Relaxed structures: TlSe

Films of TlSe with (101) faces were cut to different thicknesses. Each has the bulk's composition, and bare surfaces. The in-plane lattice was held at the bulk's, and all atoms relaxed.

TlSe (I4/mcm), relaxed in r2SCAN (VASP):
{"group": "I4/mcm", "cell": {"a": 8.146, "c": 7.084}, "sites": [["Se", "8h", 0.1771, 0.3229, 0], ["Tl", "4a", 0, 0, 0.25], ["Tl", "4b", 0, 0.5, 0.25]]}

The (101) surface of TlSe (I4/mcm), 5.4 Å film, relaxed in r2SCAN (VASP):
8
Lattice="6.7622 -0.0049 0 -1.8507 6.504 0 0 0 16.4927" pbc="T T F"
Se 2.804 1.989 6.849
Se 4.263 5.433 6.849
Tl 0.153 3.714 7.079
Tl 1.078 0.462 8.205
Tl 4.459 0.459 8.287
Tl 3.534 3.711 9.414
Se 6.185 1.987 9.644
Se 0.882 5.435 9.644

The (101) surface of TlSe (I4/mcm), 5.4 Å film, relaxed in PBE (VASP):
8
Lattice="6.8447 0 0 -1.8685 6.5847 0 0 0 16.4927" pbc="T T F"
Se 2.818 2.022 6.837
Se 4.341 5.499 6.837
Tl 0.157 3.761 7.093
Tl 1.092 0.468 8.23
Tl 4.514 0.468 8.262
Tl 3.58 3.76 9.4
Se 6.24 2.023 9.655
Se 0.919 5.499 9.655

The (101) surface of TlSe (I4/mcm), 8.1 Å film, relaxed in r2SCAN (VASP):
12
Lattice="6.7622 -0.0049 0 -1.8507 6.504 0 0 0 19.1953" pbc="T T F"
Se 2.519 1.394 6.461
Tl 0.64 4.819 6.744
Tl 4.833 1.031 7.319
Se 4.308 5.225 7.361
Se -0.621 2.332 9.252
Tl 2.779 3.03 9.598
Tl -1.462 6.372 9.598
Se 1.184 6.073 9.943
Se 4.473 5.101 11.834
Tl 0.295 4.461 11.876
Tl 5.083 1.461 12.451
Se 1.275 2.334 12.734

The (101) surface of TlSe (I4/mcm), 8.1 Å film, relaxed in PBE (VASP):
12
Lattice="6.8447 0 0 -1.8685 6.5847 0 0 0 19.1953" pbc="T T F"
Se 2.573 1.439 6.427
Tl 0.61 4.949 6.667
Tl 4.911 1.049 7.3
Se 4.356 5.284 7.325
Se -0.633 2.337 9.278
Tl 2.792 3.041 9.598
Tl -1.5 6.418 9.598
Se 1.182 6.138 9.917
Tl 0.298 4.535 11.896
Se 4.523 5.158 11.87
Tl 5.224 1.463 12.528
Se 1.312 2.392 12.768

The (101) surface of TlSe (I4/mcm), 10.8 Å film, relaxed in r2SCAN (VASP):
16
Lattice="6.7622 -0.0049 0 -1.8507 6.504 0 0 0 21.8979" pbc="T T F"
Se 2.487 1.386 6.47
Tl 0.525 4.821 6.7
Tl 4.779 0.987 7.378
Se 4.218 5.152 7.403
Se -0.615 2.303 9.219
Tl 2.642 3.041 9.489
Tl -1.518 6.307 9.627
Se 1.119 5.993 9.963
Se 4.411 5.144 11.935
Tl 0.285 4.835 12.271
Tl 4.738 1.593 12.409
Se 1.233 2.335 12.679
Tl 2.602 3.646 14.52
Se 1.312 5.985 14.495
Tl -1.757 6.321 15.198
Se 4.893 3.248 15.428

The (101) surface of TlSe (I4/mcm), 10.8 Å film, relaxed in PBE (VASP):
16
Lattice="6.8447 0 0 -1.8685 6.5847 0 0 0 21.8979" pbc="T T F"
Se 2.558 1.433 6.394
Tl 0.491 4.948 6.62
Tl 4.867 0.978 7.318
Se 4.271 5.193 7.377
Se -0.634 2.314 9.198
Tl 2.638 3.044 9.422
Tl -1.574 6.365 9.647
Se 1.113 6.072 9.903
Se 4.492 5.21 11.995
Tl 0.335 4.917 12.251
Tl 4.836 1.653 12.476
Se 1.263 2.383 12.7
Se 1.335 6.088 14.521
Tl 2.607 3.719 14.58
Tl -1.73 6.334 15.278
Se 4.916 3.264 15.504
